Relaxed structures: PdTe

In PdTe, every Pd atom was replaced by Ni, Cu or Pt. Each began in the structure of PdTe, and the atoms and the lattice relaxed within its symmetry.

PdTe (R3m), relaxed in OFR2 (VASP):
{"group": "R3m", "cell": {"a": 11.093, "c": 3.748}, "sites": [["Pd", "9b", 0.17, 0.085, 0.9989], ["Te", "9b", 0.1064, 0.5532, 0.1769]]}

PdTe (R3m), relaxed in r2SCAN+SOC (our DFT code):
{"group": "R3m", "cell": {"a": 11.2, "c": 3.77}, "sites": [["Pd", "9b", 0.0847, 0.1695, 0.0015], ["Te", "9b", 0.2202, 0.4403, 0.156]]}

PdTe (R3m), relaxed in HSEsol (our DFT code):
{"group": "R3m", "cell": {"a": 11.02, "c": 3.706}, "sites": [["Pd", "9b", 0.1703, 0.0851, 0.9995], ["Te", "9b", 0.1076, 0.5538, 0.1763]]}

NiTe (R3m), relaxed in r2SCAN+SOC (our DFT code):
{"group": "R3m", "cell": {"a": 10.481, "c": 3.623}, "sites": [["Ni", "9b", 0.1646, 0.0823, 0.9967], ["Te", "9b", 0.1058, 0.5529, 0.1791]]}

NiTe (R3m), relaxed in HSEsol (our DFT code):
{"group": "R3m", "cell": {"a": 10.314, "c": 3.556}, "sites": [["Ni", "9b", 0.0829, 0.1658, 0.0011], ["Te", "9b", 0.2203, 0.4406, 0.1564]]}

CuTe (R3m), relaxed in r2SCAN (our DFT code):
{"group": "R3m", "cell": {"a": 10.884, "c": 3.772}, "sites": [["Cu", "9b", 0.0811, 0.1623, 0], ["Te", "9b", 0.2187, 0.4374, 0.1575]]}

CuTe (R3m), relaxed in PBEsol (our DFT code):
{"group": "R3m", "cell": {"a": 10.662, "c": 3.764}, "sites": [["Cu", "9b", 0.1614, 0.0807, 0.0017], ["Te", "9b", 0.1014, 0.5507, 0.1741]]}

CuTe (R3m), relaxed in r2SCAN+SOC (our DFT code):
{"group": "R3m", "cell": {"a": 10.884, "c": 3.778}, "sites": [["Cu", "9b", 0.0809, 0.1618, 0], ["Te", "9b", 0.2185, 0.4369, 0.1575]]}

CuTe (R3m), relaxed in HSEsol (our DFT code):
{"group": "R3m", "cell": {"a": 10.788, "c": 3.706}, "sites": [["Cu", "9b", 0.1643, 0.0822, 0.0019], ["Te", "9b", 0.1042, 0.5521, 0.1739]]}

PtTe (R3m), relaxed in r2SCAN (our DFT code):
{"group": "R3m", "cell": {"a": 11.078, "c": 3.825}, "sites": [["Pt", "9b", 0.0862, 0.1723, 0.0031], ["Te", "9b", 0.2198, 0.4396, 0.1544]]}

PtTe (R3m), relaxed in PBEsol (our DFT code):
{"group": "R3m", "cell": {"a": 10.992, "c": 3.799}, "sites": [["Pt", "9b", 0.1723, 0.0862, 0.9983], ["Te", "9b", 0.1059, 0.553, 0.1775]]}

PtTe (R3m), relaxed in OFR2 (VASP):
{"group": "R3m", "cell": {"a": 11.011, "c": 3.806}, "sites": [["Pt", "9b", 0.1724, 0.0862, 0.9977], ["Te", "9b", 0.106, 0.553, 0.1782]]}

PtTe (R3m), relaxed in r2SCAN+SOC (our DFT code):
{"group": "R3m", "cell": {"a": 11.067, "c": 3.83}, "sites": [["Pt", "9b", 0.1721, 0.0861, 0.997], ["Te", "9b", 0.1062, 0.5531, 0.1789]]}

PtTe (R3m), relaxed in HSE06 (our DFT code):
{"group": "R3m", "cell": {"a": 11.033, "c": 3.792}, "sites": [["Pt", "9b", 0.1726, 0.0863, 0.9975], ["Te", "9b", 0.1069, 0.5535, 0.1783]]}

PtTe (R3m), relaxed in HSEsol (our DFT code):
{"group": "R3m", "cell": {"a": 10.936, "c": 3.765}, "sites": [["Pt", "9b", 0.0863, 0.1727, 0.0018], ["Te", "9b", 0.22, 0.44, 0.1557]]}

NiTe (R3m), held on the lattice of PdTe, relaxed in r2SCAN (our DFT code):
{"group": "R3m", "cell": {"a": 11.194, "c": 3.77}, "sites": [["Ni", "9b", 0.1562, 0.0781, 0.9929], ["Te", "9b", 0.1095, 0.2189, 0.5163]]}

NiTe (R3m), held on the lattice of PdTe, relaxed in PBEsol (our DFT code):
{"group": "R3m", "cell": {"a": 11.05, "c": 3.738}, "sites": [["Ni", "9b", 0.1594, 0.0797, 0.9925], ["Te", "9b", 0.1105, 0.2209, 0.5166]]}

NiTe (R3m), held on the lattice of PdTe, relaxed in r2SCAN+SOC (our DFT code):
{"group": "R3m", "cell": {"a": 11.2, "c": 3.77}, "sites": [["Ni", "9b", 0.078, 0.1559, 0.007], ["Te", "9b", 0.2189, 0.1094, 0.4838]]}

NiTe (R3m), held on the lattice of PdTe, relaxed in HSEsol (our DFT code):
{"group": "R3m", "cell": {"a": 11.019, "c": 3.707}, "sites": [["Ni", "9b", 0.0786, 0.1572, 0.0031], ["Te", "9b", 0.2156, 0.1078, 0.4878]]}
